Relaxed structures: Au3Cu

Biaxial strain was applied to Au3Cu in the (110) plane. Positive strain is tensile. The atoms and the rest of the lattice relaxed, so that the only stress is the imposed one.

Au3Cu (Pm-3m), relaxed in mBEEF (VASP):
{"group": "Pm-3m", "cell": {"a": 3.971}, "sites": [["Au", "3c", 0, 0.5, 0.5], ["Cu", "1a", 0, 0, 0]]}

Au3Cu (Pm-3m), -2% biaxial strain in the (110) plane, relaxed in PBEsol (our DFT code):
{"group": "Cmmm", "cell": {"a": 5.508, "b": 5.789, "c": 3.895}, "sites": [["Au", "2b", 0, 0.5, 0], ["Au", "4f", 0.25, 0.25, 0.5], ["Cu", "2a", 0, 0, 0]]}

Au3Cu (Pm-3m), -2% biaxial strain in the (110) plane, relaxed in LDA (VASP):
{"group": "Cmmm", "cell": {"a": 5.466, "b": 5.749, "c": 3.865}, "sites": [["Au", "2b", 0, 0.5, 0], ["Au", "4f", 0.25, 0.25, 0.5], ["Cu", "2a", 0, 0, 0]]}

Au3Cu (Pm-3m), -2% biaxial strain in the (110) plane, relaxed in mBEEF (VASP):
{"group": "Cmmm", "cell": {"a": 5.503, "b": 5.774, "c": 3.891}, "sites": [["Au", "2b", 0, 0.5, 0], ["Au", "4f", 0.25, 0.25, 0.5], ["Cu", "2a", 0, 0, 0]]}

Au3Cu (Pm-3m), -2% biaxial strain in the (110) plane, relaxed in HSE06 (our DFT code):
{"group": "Cmmm", "cell": {"a": 5.577, "b": 5.839, "c": 3.944}, "sites": [["Au", "2b", 0, 0.5, 0], ["Au", "4f", 0.25, 0.25, 0.5], ["Cu", "2a", 0, 0, 0]]}

Au3Cu (Pm-3m), -1% biaxial strain in the (110) plane, relaxed in PBEsol (our DFT code):
{"group": "Cmmm", "cell": {"a": 5.564, "b": 5.701, "c": 3.934}, "sites": [["Au", "2b", 0, 0.5, 0], ["Au", "4f", 0.25, 0.25, 0.5], ["Cu", "2a", 0, 0, 0]]}

Au3Cu (Pm-3m), -1% biaxial strain in the (110) plane, relaxed in LDA (VASP):
{"group": "Cmmm", "cell": {"a": 5.521, "b": 5.659, "c": 3.904}, "sites": [["Au", "2b", 0, 0.5, 0], ["Au", "4f", 0.25, 0.25, 0.5], ["Cu", "2a", 0, 0, 0]]}

Au3Cu (Pm-3m), -1% biaxial strain in the (110) plane, relaxed in mBEEF (VASP):
{"group": "Cmmm", "cell": {"a": 5.559, "b": 5.693, "c": 3.931}, "sites": [["Au", "2b", 0, 0.5, 0], ["Au", "4f", 0.25, 0.25, 0.5], ["Cu", "2a", 0, 0, 0]]}

Au3Cu (Pm-3m), -1% biaxial strain in the (110) plane, relaxed in HSE06 (our DFT code):
{"group": "Cmmm", "cell": {"a": 5.634, "b": 5.765, "c": 3.984}, "sites": [["Au", "2b", 0, 0.5, 0], ["Au", "4f", 0.25, 0.25, 0.5], ["Cu", "2a", 0, 0, 0]]}

Au3Cu (Pm-3m), +1% biaxial strain in the (110) plane, relaxed in PBEsol (our DFT code):
{"group": "Cmmm", "cell": {"a": 5.552, "b": 5.677, "c": 4.014}, "sites": [["Au", "2b", 0, 0.5, 0], ["Au", "4f", 0.25, 0.25, 0.5], ["Cu", "2a", 0, 0, 0]]}

Au3Cu (Pm-3m), +1% biaxial strain in the (110) plane, relaxed in LDA (VASP):
{"group": "Cmmm", "cell": {"a": 5.51, "b": 5.633, "c": 3.983}, "sites": [["Au", "2b", 0, 0.5, 0], ["Au", "4f", 0.25, 0.25, 0.5], ["Cu", "2a", 0, 0, 0]]}

Au3Cu (Pm-3m), +1% biaxial strain in the (110) plane, relaxed in mBEEF (VASP):
{"group": "Cmmm", "cell": {"a": 5.544, "b": 5.672, "c": 4.01}, "sites": [["Au", "2b", 0, 0.5, 0], ["Au", "4f", 0.25, 0.25, 0.5], ["Cu", "2a", 0, 0, 0]]}

Au3Cu (Pm-3m), +1% biaxial strain in the (110) plane, relaxed in HSE06 (our DFT code):
{"group": "Cmmm", "cell": {"a": 5.619, "b": 5.748, "c": 4.065}, "sites": [["Au", "2b", 0, 0.5, 0], ["Au", "4f", 0.25, 0.25, 0.5], ["Cu", "2a", 0, 0, 0]]}

Au3Cu (Pm-3m), +2% biaxial strain in the (110) plane, relaxed in PBEsol (our DFT code):
{"group": "Cmmm", "cell": {"a": 5.502, "b": 5.733, "c": 4.054}, "sites": [["Au", "2b", 0, 0.5, 0], ["Au", "4f", 0.25, 0.25, 0.5], ["Cu", "2a", 0, 0, 0]]}

Au3Cu (Pm-3m), +2% biaxial strain in the (110) plane, relaxed in LDA (VASP):
{"group": "Cmmm", "cell": {"a": 5.46, "b": 5.689, "c": 4.022}, "sites": [["Au", "2b", 0, 0.5, 0], ["Au", "4f", 0.25, 0.25, 0.5], ["Cu", "2a", 0, 0, 0]]}

Au3Cu (Pm-3m), +2% biaxial strain in the (110) plane, relaxed in mBEEF (VASP):
{"group": "Cmmm", "cell": {"a": 5.491, "b": 5.728, "c": 4.05}, "sites": [["Au", "2b", 0, 0.5, 0], ["Au", "4f", 0.25, 0.25, 0.5], ["Cu", "2a", 0, 0, 0]]}

Au3Cu (Pm-3m), +2% biaxial strain in the (110) plane, relaxed in HISS (our DFT code):
{"group": "Cmmm", "cell": {"a": 5.571, "b": 5.799, "c": 4.101}, "sites": [["Au", "2b", 0, 0.5, 0], ["Au", "4f", 0.25, 0.25, 0.5], ["Cu", "2a", 0, 0, 0]]}

Au3Cu (Pm-3m), +2% biaxial strain in the (110) plane, relaxed in HSE06 (our DFT code):
{"group": "Cmmm", "cell": {"a": 5.573, "b": 5.805, "c": 4.105}, "sites": [["Au", "2b", 0, 0.5, 0], ["Au", "4f", 0.25, 0.25, 0.5], ["Cu", "2a", 0, 0, 0]]}

Au3Cu (Pm-3m), +2% biaxial strain in the (110) plane, other dimensions held, relaxed in PBEsol (our DFT code):
{"group": "Cmmm", "cell": {"a": 5.62, "b": 5.733, "c": 4.054}, "sites": [["Au", "2b", 0, 0.5, 0], ["Au", "4f", 0.25, 0.25, 0.5], ["Cu", "2a", 0, 0, 0]]}

Au3Cu (Pm-3m), +2% biaxial strain in the (110) plane, other dimensions held, relaxed in LDA (VASP):
{"group": "Cmmm", "cell": {"a": 5.577, "b": 5.689, "c": 4.022}, "sites": [["Au", "2b", 0, 0.5, 0], ["Au", "4f", 0.25, 0.25, 0.5], ["Cu", "2a", 0, 0, 0]]}

Au3Cu (Pm-3m), +2% biaxial strain in the (110) plane, other dimensions held, relaxed in mBEEF (VASP):
{"group": "Cmmm", "cell": {"a": 5.615, "b": 5.728, "c": 4.05}, "sites": [["Au", "2b", 0, 0.5, 0], ["Au", "4f", 0.25, 0.25, 0.5], ["Cu", "2a", 0, 0, 0]]}

Au3Cu (Pm-3m), +2% biaxial strain in the (110) plane, other dimensions held, relaxed in HSE06 (our DFT code):
{"group": "Cmmm", "cell": {"a": 5.691, "b": 5.805, "c": 4.105}, "sites": [["Au", "2b", 0, 0.5, 0], ["Au", "4f", 0.25, 0.25, 0.5], ["Cu", "2a", 0, 0, 0]]}
